Relaxed structures: Sc10As3Se3

One point defect at a time was put into Sc10As3Se3: Sc vacancy (15-fold site); Sc vacancy (5-fold site). The perfect cell has 48 atoms. Its lattice was held, and the atoms relaxed.

Sc10As3Se3 (P31m), relaxed in r2SCAN:
{"group": "P31m", "cell": {"a": 7.991, "c": 5.572}, "sites": [["As", "3c", 0, 0.3823, 0.0001], ["Sc", "2b", "1/3", "2/3", 0.2475], ["Sc", "2b", "1/3", "2/3", 0.7525], ["Sc", "3c", 0, 0.2549, 0.4999], ["Sc", "3c", 0, 0.7461, 0], ["Se", "3c", 0, 0.6189, 0.5]]}

Sc10As3Se3 (P31m), relaxed in PBEsol:
{"group": "P31m", "cell": {"a": 7.907, "c": 5.502}, "sites": [["As", "3c", 0, 0.3841, 0.9999], ["Sc", "2b", "1/3", "2/3", 0.2481], ["Sc", "2b", "1/3", "2/3", 0.752], ["Sc", "3c", 0, 0.2544, 0.5], ["Sc", "3c", 0, 0.7464, 0], ["Se", "3c", 0, 0.6171, 0.5]]}

Sc10As3Se3 (P31m), relaxed in r2SCAN+D3(BJ):
{"group": "P31m", "cell": {"a": 7.941, "c": 5.522}, "sites": [["As", "3c", 0, 0.3826, 0.0001], ["Sc", "2b", "1/3", "2/3", 0.2477], ["Sc", "2b", "1/3", "2/3", 0.7523], ["Sc", "3c", 0, 0.2543, 0.4999], ["Sc", "3c", 0, 0.7466, 0.0001], ["Se", "3c", 0, 0.6185, 0.5]]}

A neutral Sc vacancy (15-fold site) in Sc10As3Se3 (P31m), 48-atom cell, relaxed in r2SCAN:
47
Lattice="3.9954 6.9203 -5.5725 3.9954 -6.9203 -5.5725 -7.9909 0 -5.5725" pbc="T T T"
Se -1.525 -2.649 -13.935
Se -1.525 2.649 -13.935
Se 3.038 0 -13.816
As -3.034 0 -11.185
As -2.454 -4.348 -11.14
As 1.506 -2.67 -11.145
Sc -1.027 -1.781 -11.15
Sc 1.994 0 -11.109
As 4.914 0 -11.106
Sc -1.027 1.781 -11.15
As 1.506 2.67 -11.145
As -2.454 4.348 -11.14
Sc -0.023 -4.691 -9.769
Sc -3.973 -2.33 -9.772
Sc 3.983 -2.313 -9.76
Sc -3.973 2.33 -9.772
Sc 3.983 2.313 -9.76
Sc -0.023 4.691 -9.769
Se -4.932 0 -8.483
Sc -3.001 -5.193 -8.373
Se 2.466 -4.296 -8.38
Sc 1.017 -1.774 -8.363
Sc -2.003 0 -8.389
Se 3.037 0 -8.354
Sc 5.957 0 -8.354
Sc 1.017 1.774 -8.363
Se 2.466 4.296 -8.38
Sc -3.001 5.193 -8.373
Se -1.525 -2.642 -8.34
Se -1.525 2.642 -8.34
Sc -4.017 -2.227 -6.959
Sc -4.017 2.227 -6.959
Sc -0.003 -4.613 -6.943
Sc 4.01 -2.337 -6.947
Sc 4.01 2.337 -6.947
Sc -0.003 4.613 -6.943
Sc 2.99 -5.213 -5.562
As 1.545 -2.658 -5.581
Sc -0.991 -1.76 -5.575
As -2.981 0 -5.575
Sc 2.046 0 -5.601
Sc -0.991 1.76 -5.575
As 1.545 2.658 -5.581
Sc 2.99 5.213 -5.562
Sc 1.001 -1.719 -2.764
Sc -2.03 0 -2.755
Sc 1.001 1.719 -2.764

A neutral Sc vacancy (15-fold site) in Sc10As3Se3 (P31m), 48-atom cell, relaxed in PBEsol:
47
Lattice="3.9533 6.8473 -5.5023 3.9533 -6.8473 -5.5023 -7.9066 0 -5.5023" pbc="T T T"
Se -1.516 -2.631 -13.763
Se -1.516 2.631 -13.763
Se 3.019 0 -13.651
As -2.419 -4.295 -11.002
As 1.5 -2.653 -11.004
Sc -1.015 -1.762 -11.008
As -3.02 0 -11.04
Sc 1.973 0 -10.969
As 4.849 0 -10.969
Sc -1.015 1.762 -11.008
As 1.5 2.653 -11.004
As -2.419 4.295 -11.002
Sc -0.019 -4.633 -9.641
Sc -3.931 -2.308 -9.649
Sc 3.941 -2.289 -9.634
Sc -3.931 2.308 -9.649
Sc 3.941 2.289 -9.634
Sc -0.019 4.633 -9.641
Se -4.866 0 -8.369
Sc -2.969 -5.137 -8.258
Se 2.433 -4.239 -8.266
Sc 1.005 -1.752 -8.256
Sc -1.984 0 -8.276
Sc 1.005 1.752 -8.256
Se 2.433 4.239 -8.266
Sc -2.969 5.137 -8.258
Se -1.515 -2.629 -8.237
Se 3.022 0 -8.248
Sc 5.894 0 -8.246
Se -1.515 2.629 -8.237
Sc -0.004 -4.565 -6.857
Sc 3.969 -2.315 -6.863
Sc -3.97 -2.212 -6.875
Sc -3.97 2.212 -6.875
Sc 3.969 2.315 -6.863
Sc -0.004 4.565 -6.857
Sc 2.958 -5.155 -5.495
As 1.534 -2.641 -5.508
Sc -0.982 -1.737 -5.505
As -2.975 0 -5.505
Sc 2.023 0 -5.53
Sc -0.982 1.737 -5.505
As 1.534 2.641 -5.508
Sc 2.958 5.155 -5.495
Sc 0.991 -1.702 -2.742
Sc -2.017 0 -2.732
Sc 0.991 1.702 -2.742

A neutral Sc vacancy (15-fold site) in Sc10As3Se3 (P31m), 48-atom cell, relaxed in r2SCAN+D3(BJ):
47
Lattice="3.9703 6.8767 -5.5216 3.9703 -6.8767 -5.5216 -7.9406 0 -5.5216" pbc="T T T"
Se -1.517 -2.634 -13.808
Se -1.517 2.634 -13.808
Se 3.022 0 -13.697
As -3.019 0 -11.081
As -2.435 -4.33 -11.039
As 1.497 -2.655 -11.044
Sc -1.019 -1.767 -11.047
Sc 1.976 0 -11.007
As 4.879 0 -11.005
Sc -1.019 1.767 -11.047
As 1.497 2.655 -11.044
As -2.435 4.33 -11.039
Sc -0.022 -4.661 -9.679
Sc -3.947 -2.318 -9.683
Sc 3.957 -2.299 -9.669
Sc -3.947 2.318 -9.683
Sc 3.957 2.299 -9.669
Sc -0.022 4.661 -9.679
Se -4.896 0 -8.401
Sc -2.985 -5.166 -8.297
Se 2.449 -4.267 -8.3
Se -1.516 -2.629 -8.266
Sc 1.008 -1.759 -8.286
Sc -1.985 0 -8.309
Se 3.021 0 -8.277
Sc 5.922 0 -8.277
Sc 1.008 1.759 -8.286
Se -1.516 2.629 -8.266
Se 2.449 4.267 -8.3
Sc -2.985 5.166 -8.297
Sc -0.003 -4.584 -6.881
Sc 3.985 -2.325 -6.884
Sc -3.991 -2.214 -6.898
Sc -3.991 2.214 -6.898
Sc 3.985 2.325 -6.884
Sc -0.003 4.584 -6.881
Sc 2.973 -5.186 -5.513
As 1.536 -2.643 -5.528
Sc -0.983 -1.745 -5.524
As -2.967 0 -5.525
Sc 2.027 0 -5.549
Sc -0.983 1.745 -5.524
As 1.536 2.643 -5.528
Sc 2.973 5.186 -5.513
Sc 0.993 -1.703 -2.739
Sc -2.016 0 -2.734
Sc 0.993 1.703 -2.739

A neutral Sc vacancy (5-fold site) in Sc10As3Se3 (P31m), 48-atom cell, relaxed in r2SCAN:
47
Lattice="3.9954 6.9203 -5.5725 3.9954 -6.9203 -5.5725 -7.9909 0 -5.5725" pbc="T T T"
Se -1.536 -2.647 -13.914
Se 2.993 0 -13.93
Se -1.536 2.647 -13.914
As 1.531 -2.657 -11.157
As -3.046 0 -11.153
As 1.531 2.657 -11.157
As -2.463 -4.287 -11.135
Sc -1.012 -1.765 -11.144
Sc 2.002 0 -11.095
Sc -1.012 1.765 -11.144
As -2.463 4.287 -11.135
As 4.912 0 -11
Sc 0.021 -4.683 -9.777
Sc -3.988 -2.317 -9.776
Sc -3.988 2.317 -9.776
Sc 0.021 4.683 -9.777
Sc 3.971 -2.331 -9.749
Sc 3.971 2.331 -9.749
Sc -2.992 -5.158 -8.357
Se 2.456 -4.397 -8.362
Se -1.502 -2.662 -8.369
Sc 1.03 -1.79 -8.351
Se -4.931 0 -8.415
Sc -1.997 0 -8.403
Sc 1.03 1.79 -8.351
Se -1.502 2.662 -8.369
Se 2.456 4.397 -8.362
Sc -2.992 5.158 -8.357
Se 3.015 0 -8.3
Sc 5.937 0 -8.322
Sc -3.993 -2.31 -6.969
Sc 3.978 -2.338 -6.954
Sc -3.993 2.31 -6.969
Sc 3.978 2.338 -6.954
Sc 0.019 -4.686 -6.929
Sc 0.019 4.686 -6.929
As -3.054 0 -5.705
Sc 2.994 -5.214 -5.586
As 1.524 -2.665 -5.567
Sc -0.995 -1.714 -5.562
Sc -5.959 0 -5.623
Sc 2.027 0 -5.575
Sc -0.995 1.714 -5.562
As 1.524 2.665 -5.567
Sc 2.994 5.214 -5.586
Sc 1.023 -1.729 -2.796
Sc 1.023 1.729 -2.796

A neutral Sc vacancy (5-fold site) in Sc10As3Se3 (P31m), 48-atom cell, relaxed in PBEsol:
47
Lattice="3.9533 6.8473 -5.5023 3.9533 -6.8473 -5.5023 -7.9066 0 -5.5023" pbc="T T T"
Se 2.981 0 -13.755
Se -1.526 -2.631 -13.743
Se -1.526 2.631 -13.743
As -2.43 -4.23 -10.999
As 1.521 -2.642 -11.016
Sc -1.001 -1.744 -11.004
As -3.031 0 -11.012
Sc 1.982 0 -10.964
Sc -1.001 1.744 -11.004
As 1.521 2.642 -11.016
As -2.43 4.23 -10.999
As 4.846 0 -10.873
Sc 0.017 -4.628 -9.651
Sc 0.017 4.628 -9.651
Sc -3.945 -2.292 -9.65
Sc 3.929 -2.308 -9.621
Sc -3.945 2.292 -9.65
Sc 3.929 2.308 -9.621
Sc -2.961 -5.108 -8.252
Se 2.423 -4.337 -8.255
Se -1.496 -2.645 -8.263
Se -4.863 0 -8.301
Sc -1.974 0 -8.296
Se -1.496 2.645 -8.263
Se 2.423 4.337 -8.255
Sc -2.961 5.108 -8.252
Sc 1.019 -1.772 -8.247
Se 3.003 0 -8.204
Sc 5.878 0 -8.218
Sc 1.019 1.772 -8.247
Sc -3.95 -2.286 -6.885
Sc 3.936 -2.314 -6.868
Sc -3.95 2.286 -6.885
Sc 3.936 2.314 -6.868
Sc 0.016 -4.631 -6.846
Sc 0.016 4.631 -6.846
As -3.035 0 -5.62
Sc 2.961 -5.157 -5.504
As 1.516 -2.646 -5.494
Sc -0.986 -1.699 -5.502
Sc -5.89 0 -5.538
Sc 2.007 0 -5.508
Sc -0.986 1.699 -5.502
As 1.516 2.646 -5.494
Sc 2.961 5.157 -5.504
Sc 1.011 -1.711 -2.76
Sc 1.011 1.711 -2.76

A neutral Sc vacancy (5-fold site) in Sc10As3Se3 (P31m), 48-atom cell, relaxed in r2SCAN+D3(BJ):
47
Lattice="3.9703 6.8767 -5.5216 3.9703 -6.8767 -5.5216 -7.9406 0 -5.5216" pbc="T T T"
Se -1.528 -2.633 -13.79
Se 2.98 0 -13.803
Se -1.528 2.633 -13.79
As 1.521 -2.643 -11.053
As -3.029 0 -11.051
As 1.521 2.643 -11.053
As -2.447 -4.259 -11.035
Sc -1.004 -1.751 -11.042
Sc 1.984 0 -10.998
Sc -1.004 1.751 -11.042
As -2.447 4.259 -11.035
As 4.879 0 -10.905
Sc 0.02 -4.653 -9.686
Sc -3.962 -2.302 -9.686
Sc 3.945 -2.319 -9.658
Sc -3.962 2.302 -9.686
Sc 3.945 2.319 -9.658
Sc 0.02 4.653 -9.686
Sc -2.976 -5.13 -8.281
Se 2.437 -4.378 -8.285
Se -1.494 -2.647 -8.291
Sc 1.022 -1.775 -8.276
Se -4.894 0 -8.336
Sc -1.978 0 -8.326
Sc 1.022 1.775 -8.276
Se -1.494 2.647 -8.291
Se 2.437 4.378 -8.285
Sc -2.976 5.13 -8.281
Se 3.002 0 -8.228
Sc 5.907 0 -8.246
Sc 0.019 -4.656 -6.867
Sc -3.968 -2.296 -6.907
Sc 3.953 -2.325 -6.893
Sc -3.968 2.296 -6.907
Sc 3.953 2.325 -6.893
Sc 0.019 4.656 -6.867
Sc -5.922 0 -5.566
As -3.037 0 -5.645
Sc 2.977 -5.186 -5.536
As 1.516 -2.65 -5.517
Sc -0.986 -1.698 -5.51
Sc 2.012 0 -5.525
Sc -0.986 1.698 -5.51
As 1.516 2.65 -5.517
Sc 2.977 5.186 -5.536
Sc 1.013 -1.711 -2.77
Sc 1.013 1.711 -2.77
